Crystal record: Na2H2SbCl (Pm)

Na2H2SbCl was derived from Na2H2PCl (Pm; itself made from NaOH by substitution) by replacing P by Sb.

The geometry is from PBE (Quantum ESPRESSO, 40 Ry cutoff) under symmetry constraints. Single-point runs followed with PBEsol+D3 (GPAW). Values from the machine-learned potential PET-OMat-S follow a separate relaxation.

Computing times, on virtual CPUs of a shared server
Method | k-points | One run
PBE (Quantum ESPRESSO) | 9×10×5 | 2 min on 6 CPUs
PBEsol+D3 (GPAW) | 9×10×5 | not given
PET-OMat-S | n/a | under 1 s on 1 CPU
One run is the wall time to compute the 6-atom cell from scratch, at fixed geometry with those k-points, plus any analysis of its bands, orbitals and charges, which differs between methods.

A machine-learned potential finds that this structure, once disturbed, distorts and gains at least 57 meV per atom.

Band gap (eV): PBE gives 0.53, PBEsol+D3 gives 0.40
Formation energy (eV/atom): PBE gives −0.523, PET-OMat-S gives −0.554
Volume per atom (Å³): PBE gives 23.40, PET-OMat-S gives 23.31

In PBE the gap is indirect; the conduction edge is mainly Sb p. Local-orbital PBE in the program CP2K has no result, as it failed a test of convergence.

At 0 K, PET-OMat-S finds it unstable, with imaginary vibration at the zone centre (down to 1352i cm⁻¹).

The crystal is monoclinic (Pm). Its primitive cell in extended XYZ format, in Å:
6
Lattice="4.2633 0 0.6817 0 4.0332 0 -0.8193 0 8.0354" pbc="T T T"
H 0.234 0 2.735
H 2.964 2.017 3.548
Na 2.779 0 7.014
Na 1.094 2.017 1.835
Sb 2.781 0 3.794
Cl 0.48 2.017 7.227